Pb2Cd2SSe3 (Cm)

Pb2Cd2SSe3 was derived from Pb2Zn2SSe3 (Cm; itself made from PbSe by substitution) by replacing Zn by Cd.

How was it computed?
The geometry is from PBEsol (GPAW, 550 eV cutoff) under symmetry constraints. Single-point runs followed with G0W0@r2SCAN (VASP). Values from the machine-learned potential MACE-MPA-0 follow a separate relaxation.

Computing times, on virtual CPUs of a shared Intel Xeon server
Method | k-points | One run
PBEsol (GPAW) | 7×7×4 | 3.1 min on 4 CPUs
B3PW91 (VASP) | 4×4×2 | not given
G0W0@r2SCAN (VASP) | 4×4×2 | not given
MACE-MPA-0 | n/a | under 1 s on 1 CPU
One run is the wall time to compute the 8-atom cell from scratch, at fixed geometry with those k-points, plus any analysis of its bands, orbitals and charges, which differs between methods.

The G0W0@r2SCAN gap is rough, as its basis and k-mesh aren't fully converged. Spin-orbit coupling is left out of the properties listed below, though the crystal holds Pb. The formation energy's elemental references include the S8 molecule.

Where are the atoms?
Monoclinic, Cm (No. 8), with a = 13.574 Å, b = 4.108 Å, c = 7.119 Å, β = 100.1°
S 2a (0.6115, 0, 0.870)
Cd 2a (0.0055, 0, 0.994), 2a (0.5020, 0, 0.509)
Se 2a (0.3885, 0, 0.127), 2a (0.1103, 0, 0.369), 2a (0.8859, 0, 0.630)
Pb 2a (0.7503, 0, 0.245), 2a (0.2460, 0, 0.755)

What is known of its stability?
At 0 K, MACE-MPA-0 finds no imaginary vibration in a supercell of 64 atoms.

What does the calculation predict?
Property | PBEsol | G0W0@r2SCAN | MACE-MPA-0
Band gap (eV) | 0.35 | 0.99 | n/a
Formation energy (eV/atom) | −0.505 | n/a | −0.521
Volume per atom (Å³) | 24.43 | n/a | 25.93
Bulk modulus (GPa) | n/a | n/a | 49

In PBEsol the gap is indirect; the valence edge is mainly Se p and Pb s; the conduction edge is mainly Cd s and Pb p. The hybrid B3PW91 in the program VASP disagrees on the band gap, giving 1.29 eV. r2SCAN in the program VASP has no result, as its relaxation didn't settle in 14 steps. The hybrid HSE06 in the program VASP has no result, as it relaxes the parent to another structure.